Relaxed structures: InGaN2

A uniaxial stress strained InGaN2 along [001]. Positive strain is tensile. Indices refer to the conventional cell of the ordered crystal (Cm). On the hexagonal axes of the simpler crystal in which Ga and In aren't told apart, [001] is of the type <10-11>. The atoms and the rest of the lattice relaxed, so that the only stress is the imposed one.

InGaN2 (Cm), relaxed in PBEsol (VASP):
{"group": "Cm", "cell": {"a": 12.368, "b": 3.344, "c": 8.011, "beta": 105.08}, "sites": [["Ga", "2a", 0.1069, 0.5, 0.7189], ["Ga", "2a", 0.3909, 0.5, 0.7687], ["Ga", "2a", 0.4468, 0.5, 0.4005], ["In", "2a", 0.0506, 0.5, 0.1081], ["In", "2a", 0.2243, 0, 0.4533], ["In", "2a", 0.281, 0, 0.0476], ["N", "2a", 0.0897, 0, 0.5804], ["N", "2a", 0.1547, 0, 0.1818], ["N", "2a", 0.262, 0.5, 0.8737], ["N", "2a", 0.3314, 0.5, 0.5232], ["N", "2a", 0.4313, 0, 0.2617], ["N", "2a", 0.4806, 0, 0.8321]]}

InGaN2 (Cm), -1% uniaxial strain along [001], relaxed in PBEsol (VASP):
{"group": "Cm", "cell": {"a": 12.406, "b": 3.352, "c": 7.931, "beta": 104.9}, "sites": [["Ga", "2a", 0.1067, 0.5, 0.719], ["Ga", "2a", 0.391, 0.5, 0.7692], ["Ga", "2a", 0.447, 0.5, 0.4003], ["In", "2a", 0.0513, 0.5, 0.1089], ["In", "2a", 0.2249, 0, 0.4544], ["In", "2a", 0.2813, 0, 0.0475], ["N", "2a", 0.0895, 0, 0.5805], ["N", "2a", 0.1545, 0, 0.1813], ["N", "2a", 0.2616, 0.5, 0.8733], ["N", "2a", 0.331, 0.5, 0.5222], ["N", "2a", 0.4313, 0, 0.2616], ["N", "2a", 0.48, 0, 0.8317]]}

InGaN2 (Cm), -0.5% uniaxial strain along [001], relaxed in PBEsol (VASP):
{"group": "Cm", "cell": {"a": 12.387, "b": 3.348, "c": 7.971, "beta": 104.99}, "sites": [["Ga", "2a", 0.1068, 0.5, 0.719], ["Ga", "2a", 0.3909, 0.5, 0.7689], ["Ga", "2a", 0.4469, 0.5, 0.4004], ["In", "2a", 0.0509, 0.5, 0.1085], ["In", "2a", 0.2246, 0, 0.4538], ["In", "2a", 0.2811, 0, 0.0475], ["N", "2a", 0.0896, 0, 0.5804], ["N", "2a", 0.1546, 0, 0.1816], ["N", "2a", 0.2618, 0.5, 0.8735], ["N", "2a", 0.3312, 0.5, 0.5227], ["N", "2a", 0.4313, 0, 0.2617], ["N", "2a", 0.4803, 0, 0.8319]]}

InGaN2 (Cm), +0.5% uniaxial strain along [001], relaxed in PBEsol (VASP):
{"group": "Cm", "cell": {"a": 12.349, "b": 3.34, "c": 8.051, "beta": 105.17}, "sites": [["Ga", "2a", 0.107, 0.5, 0.7189], ["Ga", "2a", 0.3908, 0.5, 0.7685], ["Ga", "2a", 0.4467, 0.5, 0.4006], ["In", "2a", 0.0502, 0.5, 0.1077], ["In", "2a", 0.2241, 0, 0.4527], ["In", "2a", 0.2808, 0, 0.0476], ["N", "2a", 0.0897, 0, 0.5803], ["N", "2a", 0.1548, 0, 0.182], ["N", "2a", 0.2622, 0.5, 0.8739], ["N", "2a", 0.3315, 0.5, 0.5236], ["N", "2a", 0.4313, 0, 0.2618], ["N", "2a", 0.4809, 0, 0.8324]]}

InGaN2 (Cm), +1% uniaxial strain along [001], relaxed in PBEsol (VASP):
{"group": "Cm", "cell": {"a": 12.33, "b": 3.336, "c": 8.092, "beta": 105.27}, "sites": [["Ga", "2a", 0.1071, 0.5, 0.7188], ["Ga", "2a", 0.3908, 0.5, 0.7682], ["Ga", "2a", 0.4466, 0.5, 0.4007], ["In", "2a", 0.0498, 0.5, 0.1073], ["In", "2a", 0.2238, 0, 0.4522], ["In", "2a", 0.2806, 0, 0.0476], ["N", "2a", 0.0898, 0, 0.5803], ["N", "2a", 0.1549, 0, 0.1822], ["N", "2a", 0.2623, 0.5, 0.8741], ["N", "2a", 0.3317, 0.5, 0.524], ["N", "2a", 0.4313, 0, 0.2619], ["N", "2a", 0.4812, 0, 0.8326]]}

InGaN2 (Cm), +1% uniaxial strain along [001], other dimensions held, relaxed in PBEsol (VASP):
{"group": "Cm", "cell": {"a": 12.376, "b": 3.344, "c": 8.092, "beta": 105.22}, "sites": [["Ga", "2a", 0.107, 0.5, 0.7188], ["Ga", "2a", 0.3907, 0.5, 0.7683], ["Ga", "2a", 0.4467, 0.5, 0.4007], ["In", "2a", 0.0501, 0.5, 0.1076], ["In", "2a", 0.224, 0, 0.4524], ["In", "2a", 0.2807, 0, 0.0476], ["N", "2a", 0.0898, 0, 0.5802], ["N", "2a", 0.1549, 0, 0.1822], ["N", "2a", 0.2622, 0.5, 0.8741], ["N", "2a", 0.3316, 0.5, 0.5239], ["N", "2a", 0.4313, 0, 0.2617], ["N", "2a", 0.4811, 0, 0.8325]]}
